Relaxed structures: BiSbSe3

In BiSbSe3, one Bi atom in 8 (5-fold site) was replaced by Ti or Pb. All runs used one cell of 40 atoms, in which the atoms and the lattice relaxed.

Ti substituting for Bi (5-fold site) in BiSbSe3 (Pmn21), 1 in 8, relaxed in r2SCAN+D3(BJ):
40
Lattice="8.1201 0 0 0 -12.0564 -0.0347 -4.06 -0.0342 -11.4917" pbc="T T T"
Bi 2.03 -4.833 -11.074
Se -2.03 -10.571 -10.99
Se 2.03 -10.618 -10.968
Ti -2.03 -4.267 -10.876
Se 2.03 -2.369 -9.942
Se -2.03 -2.196 -9.793
Bi -0.003 -9.31 -9.615
Bi 4.063 -9.31 -9.615
Se -0.269 -5.48 -9.462
Se 4.329 -5.48 -9.462
Se 0.004 -11.583 -7.95
Se 4.056 -11.583 -7.95
Sb 0.011 -3.392 -7.751
Sb 4.049 -3.392 -7.751
Se -2.03 -8.448 -7.282
Se 2.03 -8.431 -7.274
Se 2.03 -4.651 -6.51
Se -2.03 -4.636 -6.433
Sb -2.03 -10.83 -6.218
Sb 2.03 -10.806 -6.203
Bi -0.003 -7.263 -5.313
Bi 4.063 -7.263 -5.313
Se -0.021 -1.62 -5.186
Se 4.081 -1.62 -5.186
Se 0.013 -9.721 -4.211
Se 4.047 -9.721 -4.211
Bi 6.09 -3 -3.983
Bi 2.03 -2.882 -3.852
Se 6.09 -6.473 -3.46
Se 2.03 -6.433 -3.48
Se 6.09 -0.676 -2.218
Se 2.03 -0.571 -2.245
Sb 2.03 -8.691 -1.981
Sb 6.09 -8.744 -1.961
Se 0.226 -3.745 -1.257
Se 3.834 -3.745 -1.257
Se -0.03 -7.492 -0.664
Se 4.09 -7.492 -0.664
Sb -0.023 -1.237 -0.482
Sb 4.083 -1.237 -0.482

Ti substituting for Bi (5-fold site) in BiSbSe3 (Pmn21), 1 in 8, relaxed in rVV10:
40
Lattice="8.2909 0 0 0 -12.1518 -0.0447 -4.1454 -0.0436 -11.6354" pbc="T T T"
Bi 2.073 -4.876 -11.224
Se -2.073 -10.675 -11.141
Se 2.073 -10.734 -11.108
Ti -2.073 -4.293 -11.017
Se 2.073 -2.362 -10.032
Se -2.073 -2.193 -9.915
Bi -0.003 -9.362 -9.725
Bi 4.148 -9.362 -9.725
Se -0.302 -5.553 -9.615
Se 4.447 -5.553 -9.615
Se 0.005 -11.732 -8.062
Se 4.141 -11.732 -8.062
Sb 0.016 -3.394 -7.86
Sb 4.13 -3.394 -7.86
Se -2.073 -8.501 -7.398
Se 2.073 -8.474 -7.396
Se 2.073 -4.71 -6.597
Se -2.073 -4.71 -6.519
Sb -2.073 -10.946 -6.307
Sb 2.073 -10.913 -6.294
Bi -0.006 -7.315 -5.347
Bi 4.151 -7.315 -5.347
Se -0.027 -1.637 -5.267
Se 4.173 -1.637 -5.267
Se 0.017 -9.839 -4.224
Se 4.128 -9.839 -4.224
Bi 6.218 -3.081 -4.036
Bi 2.073 -2.956 -3.925
Se 6.218 -6.498 -3.479
Se 2.073 -6.442 -3.508
Se 6.218 -0.629 -2.294
Se 2.073 -0.526 -2.319
Sb 6.218 -8.879 -1.951
Sb 2.073 -8.799 -1.976
Se 0.244 -3.787 -1.295
Se 3.902 -3.787 -1.295
Se -0.043 -7.537 -0.658
Se 4.189 -7.537 -0.658
Sb -0.02 -1.2 -0.531
Sb 4.165 -1.2 -0.531

Pb substituting for Bi (5-fold site) in BiSbSe3 (Pmn21), 1 in 8, relaxed in r2SCAN+D3(BJ):
40
Lattice="8.0889 0 0 0 -12.2472 -0.011 -4.0444 -0.0104 -11.361" pbc="T T T"
Pb -2.022 -5.054 -11.034
Bi 2.022 -4.978 -10.869
Se -2.022 -10.711 -10.834
Se 2.022 -10.733 -10.825
Se -2.022 -2.481 -9.696
Se 2.022 -2.497 -9.741
Bi 0.004 -9.403 -9.498
Bi 4.041 -9.403 -9.498
Se 0.043 -5.778 -9.029
Se 4.001 -5.778 -9.029
Se 0.002 -11.712 -7.859
Se 4.043 -11.712 -7.859
Sb -0.03 -3.482 -7.729
Sb 4.074 -3.482 -7.729
Se -2.022 -8.557 -7.163
Se 2.022 -8.562 -7.165
Se -2.022 -4.664 -6.276
Sb -2.022 -10.967 -6.151
Se 2.022 -4.636 -6.225
Sb 2.022 -10.949 -6.107
Bi 0.004 -7.301 -5.273
Bi 4.04 -7.301 -5.273
Se -0.003 -1.487 -5.16
Se 4.047 -1.487 -5.16
Se 0.015 -9.774 -4.113
Se 4.029 -9.774 -4.113
Bi 2.022 -2.834 -3.855
Bi 6.067 -2.812 -3.798
Se 2.022 -6.522 -3.399
Se 6.067 -6.535 -3.405
Se 2.022 -0.492 -2.167
Se 6.067 -0.488 -2.165
Sb 2.022 -8.823 -2.014
Sb 6.067 -8.823 -1.983
Se -0.027 -3.668 -1.53
Se 4.072 -3.668 -1.53
Se -0.02 -7.598 -0.626
Se 4.064 -7.598 -0.626
Sb 0.02 -1.314 -0.468
Sb 4.024 -1.314 -0.468

Pb substituting for Bi (5-fold site) in BiSbSe3 (Pmn21), 1 in 8, relaxed in rVV10:
40
Lattice="8.2719 0 0 0 -12.337 0.0146 -4.136 0.0135 -11.5014" pbc="T T T"
Pb -2.068 -5.051 -11.144
Se -2.068 -10.788 -10.956
Bi 2.068 -4.994 -10.983
Se 2.068 -10.812 -10.946
Se -2.068 -2.412 -9.794
Se 2.068 -2.441 -9.843
Bi 0.004 -9.422 -9.592
Bi 4.131 -9.422 -9.592
Se 0.043 -5.817 -9.128
Se 4.093 -5.817 -9.128
Se 0.003 -11.841 -7.97
Se 4.133 -11.841 -7.97
Sb -0.031 -3.44 -7.792
Sb 4.167 -3.44 -7.792
Se -2.068 -8.591 -7.255
Se 2.068 -8.596 -7.256
Se -2.068 -4.71 -6.34
Se 2.068 -4.687 -6.293
Sb -2.068 -11.07 -6.23
Sb 2.068 -11.059 -6.198
Bi 0.005 -7.34 -5.287
Bi 4.131 -7.34 -5.287
Se -0.001 -1.464 -5.234
Se 4.137 -1.464 -5.234
Se 0.011 -9.886 -4.116
Se 4.124 -9.886 -4.116
Bi 2.068 -2.867 -3.895
Bi 6.204 -2.845 -3.85
Se 6.204 -6.552 -3.403
Se 2.068 -6.544 -3.395
Se 2.068 -0.435 -2.208
Se 6.204 -0.434 -2.209
Sb 2.068 -8.936 -1.995
Sb 6.204 -8.935 -1.97
Se -0.027 -3.71 -1.583
Se 4.163 -3.71 -1.583
Se -0.021 -7.638 -0.6
Se 4.157 -7.638 -0.6
Sb 0.017 -1.298 -0.484
Sb 4.119 -1.298 -0.484
